Crystal record: MgInGa (I-4m2)

This crystal was modelled from MgCdSi (I-4m2; itself made from Al2Cu by substitution) by replacing Si by Ga, then replacing Cd by In.

PBEsol: plane-wave DFT (VASP), gave the structure
PET-MAD-S 1.6: machine-learned potential, relaxed for itself

Computing times, on virtual CPUs of a shared server
Method | k-points | One run
PBEsol (VASP) | 10×10×10 | 84 s on 1 CPU
PET-MAD-S 1.6 | n/a | under 1 s on 1 CPU
One run is the wall time to compute the 3-atom cell from scratch, at fixed geometry with those k-points, plus any analysis of its bands, orbitals and charges, which differs between methods.

A machine-learned potential finds that this structure, once disturbed, distorts and gains at least 144 meV per atom. The density of states is a broadened average over interpolated bands, and can be 20% or more from the value at the Fermi level itself. The Fermi velocity is from interpolated bands, which at times puts it 10 to 20% too low.

The crystal is tetragonal (I-4m2). Its primitive cell in extended XYZ format, in Å:
3
Lattice="-2.3857 2.3857 3.1302 2.3857 -2.3857 3.1302 2.3857 2.3857 -3.1302" pbc="T T T"
Mg 0 0 3.13
Ga 2.386 0 1.565
In 0 2.386 1.565

At 0 K, PET-MAD-S 1.6 finds it unstable against strain. In PBEsol it is unstable against its elements.

Property | Method and value
Formation energy (eV/atom) | PBEsol gives 0.113, PET-MAD-S 1.6 gives 0.084
Volume per atom (Å³) | PBEsol gives 23.75, PET-MAD-S 1.6 gives 24.07
Density of states at E_F (states/eV per atom) | PBEsol gives 0.44
Mean Fermi velocity (10⁵ m/s) | PBEsol gives 12.4

It has no band gap in PBEsol, and the states at the Fermi level are mainly Ga p and In p.